Trigonal Nb2SSe3 from first principles

This crystal was modelled from W2SSe3 (P-3m1; itself made from WSe2 by substitution) by replacing W by Mo, then replacing Mo by Nb.

How was it computed?
VASP relaxed the cell in PBE+D3(BJ), with PBE PAW potentials (S, Se, Nb_sv), a 450 eV cutoff, Gaussian smearing of 0.1 eV.

Computing times, on virtual CPUs of a shared server
Method | k-points | One run
PBE+D3(BJ) (VASP) | 10×10×1 | 3.1 min on 1 CPU
One run is the wall time to compute the 12-atom cell from scratch, at fixed geometry with those k-points, plus any analysis of its bands, orbitals and charges, which differs between methods.

The density of states is a broadened average over interpolated bands, and can be 20% or more from the value at the Fermi level itself. The orbitals' densities at the program's own Fermi level add up to more than the PBE+D3(BJ) density of states. Two such values in three are over 10% too low, and some by half. The formation energy's elemental references include the S8 molecule.

Where are the atoms?
The crystal is trigonal (P-3m1). Its primitive cell in POSCAR format:
Nb2SSe3
1.0
3.3975 0 0
-1.6988 2.9423 0
0 0 24.6821
S Se Nb
2 6 4
Direct
0.3333 0.6667 0.4445
0.6667 0.3333 0.5555
0.6667 0.3333 0.196
0.3333 0.6667 0.3146
0.6667 0.3333 0.0591
0.3333 0.6667 0.9409
0.6667 0.3333 0.6854
0.3333 0.6667 0.804
0.6667 0.3333 0.3845
0.3333 0.6667 0.1276
0.6667 0.3333 0.8724
0.3333 0.6667 0.6155

What does the calculation predict?
Property | PBE+D3(BJ)
Formation energy (eV/atom) | −0.924
Volume per atom (Å³) | 20.56
Density of states within 0.4 eV of E_F (states/eV per atom) | 0.70

It has no band gap in PBE+D3(BJ), and the states at the Fermi level are mainly Nb d. The tight-binding model GFN1-xTB disagrees on the volume per atom, giving 17.40 Å³.